Relaxed structures: HgGa2S4

The amount of Si in strained HgGa2S4 was varied, by putting it in place of one Ga atom (site 1 of 2) in cells of 35 and 14 atoms. In each cell the atoms and the lattice normal to the strained plane relaxed.

HgGa2S4 (I-4), under +1% of biaxial strain in the (001) plane, relaxed in PBEsol (VASP):
{"group": "I-4", "cell": {"a": 5.566, "c": 10.116}, "sites": [["Ga", "2b", 0, 0, 0.5], ["Ga", "2d", 0, 0.5, 0.75], ["Hg", "2a", 0, 0, 0], ["S", "8g", 0.2278, 0.2318, 0.3614]]}

HgGa2S4 (I-4), under +1% of biaxial strain in the (001) plane, relaxed in PBE (CP2K):
{"group": "I-4", "cell": {"a": 5.566, "c": 10.547}, "sites": [["Ga", "2b", 0, 0, 0.5], ["Ga", "2d", 0, 0.5, 0.75], ["Hg", "2a", 0, 0, 0], ["S", "8g", 0.2267, 0.2309, 0.3622]]}

Si substituting for Ga (site 1 of 2) in HgGa2S4 (I-4), under +1% of biaxial strain in the (001) plane, 10% Si, relaxed in PBEsol (VASP):
{"group": "I-4", "cell": {"a": 12.446, "c": 10.111}, "sites": [["Ga", "2d", 0, 0.5, 0.75], ["Ga", "8g", 0.0961, 0.7981, 0.2529], ["Ga", "8g", 0.0986, 0.2981, 0.9993], ["Hg", "2c", 0, 0.5, 0.25], ["Hg", "8g", 0.1044, 0.7987, 0.7518], ["S", "8g", 0.0364, 0.1509, 0.1111], ["S", "8g", 0.0472, 0.6375, 0.8881], ["S", "8g", 0.0531, 0.6615, 0.3925], ["S", "8g", 0.0588, 0.138, 0.6055], ["S", "8g", 0.2342, 0.7554, 0.1131], ["Si", "2b", 0, 0, 0.5]]}

Si substituting for Ga (site 1 of 2) in HgGa2S4 (I-4), under +1% of biaxial strain in the (001) plane, 10% Si, relaxed in PBE (CP2K):
{"group": "I-4", "cell": {"a": 12.446, "c": 10.565}, "sites": [["Ga", "2d", 0, 0.5, 0.75], ["Ga", "8g", 0.0964, 0.2029, 0.2465], ["Ga", "8g", 0.0972, 0.7027, 0.5014], ["Hg", "2c", 0, 0.5, 0.25], ["Hg", "8g", 0.1043, 0.2007, 0.7495], ["S", "8g", 0.0355, 0.8491, 0.387], ["S", "8g", 0.0482, 0.3627, 0.6134], ["S", "8g", 0.0537, 0.339, 0.1078], ["S", "8g", 0.0594, 0.863, 0.8954], ["S", "8g", 0.234, 0.2441, 0.3861], ["Si", "2a", 0, 0, 0]]}

Si substituting for Ga (site 1 of 2) in HgGa2S4 (I-4), under +1% of biaxial strain in the (001) plane, 25% Si, relaxed in PBEsol (VASP):
14
Lattice="-2.783 -2.783 -5.048 -2.783 -2.783 5.048 -5.566 5.566 0" pbc="T T T"
S -4.31 -1.21 -3.642
S -6.763 1.37 -3.568
Si -5.566 2.783 -2.486
S -7.126 -1.491 -1.5
S -9.572 1.491 -1.5
S -4.147 1.611 -1.383
S -6.985 3.955 -1.383
Hg -5.548 -5.462 0.001
Ga -8.314 -2.703 -0.004
Hg -5.584 -0.104 0.001
Ga -8.384 2.703 -0.004
S -4.039 -1.573 1.406
S -7.152 1.413 1.48
Ga -2.783 0 2.487

Si substituting for Ga (site 1 of 2) in HgGa2S4 (I-4), under +1% of biaxial strain in the (001) plane, 25% Si, relaxed in PBE (CP2K):
14
Lattice="-2.783 -2.783 -5.2829 -2.783 -2.783 5.2829 -5.566 5.566 0" pbc="T T T"
S -4.321 -1.208 -3.827
S -6.763 1.382 -3.728
Si -5.566 2.783 -2.608
S -7.128 -1.492 -1.545
S -9.569 1.492 -1.545
S -4.155 1.618 -1.464
S -6.977 3.948 -1.464
Hg -5.557 -5.457 -0.001
Ga -8.33 -2.698 -0.003
Hg -5.574 -0.109 -0.001
Ga -8.368 2.698 -0.003
S -4.028 -1.575 1.456
S -7.152 1.401 1.555
Ga -2.783 0 2.612
